Relaxed structures: CdTe

The outermost plane of Te on both faces of a (10-10) film of CdTe was replaced by S or Se. The film has 12 atoms in its cell. They relaxed, at the in-plane lattice that an earlier step gave it.

A (10-10) film of CdTe, about 12 Å thick, relaxed in PBEsol (VASP):
12
Lattice="4.592 0 0 0 7.5301 0 0 0 22.2328" pbc="T T F"
Te 2.296 4.621 6.217
Cd 2.296 7.143 7.194
Cd 0 3.952 7.675
Te 0 1.046 7.855
Te 0 4.794 10.384
Cd 0 0.092 10.527
Cd 2.296 3.857 11.706
Te 2.296 1.029 11.849
Te 2.296 4.811 14.378
Cd 2.296 0.187 14.557
Cd 0 3.378 15.039
Te 0 0.856 16.016

A (10-10) film of CdTe, about 12 Å thick, with S for the outermost Te, relaxed in PBEsol (VASP):
12
Lattice="4.592 0 0 0 7.5301 0 0 0 22.8224" pbc="T T F"
S 2.296 4.627 7.1
Cd 2.296 6.994 7.621
Te 0 1.012 8.017
Cd 0 3.958 8.064
Cd 0 0.185 10.739
Te 0 4.873 10.762
Te 2.296 1.108 12.06
Cd 2.296 3.95 12.084
Cd 2.296 0.193 14.759
Te 2.296 4.777 14.805
Cd 0 3.229 15.201
S 0 0.862 15.722

A (10-10) film of CdTe, about 12 Å thick, with Se for the outermost Te, relaxed in PBEsol (VASP):
12
Lattice="4.592 0 0 0 7.5301 0 0 0 22.8224" pbc="T T F"
Se 2.296 4.618 6.846
Cd 2.296 7.051 7.563
Cd 0 3.962 8.031
Te 0 1.028 8.063
Te 0 4.842 10.734
Cd 0 0.149 10.764
Te 2.296 1.077 12.089
Cd 2.296 3.914 12.058
Cd 2.296 0.197 14.791
Te 2.296 4.793 14.759
Cd 0 3.286 15.26
Se 0 0.853 15.976
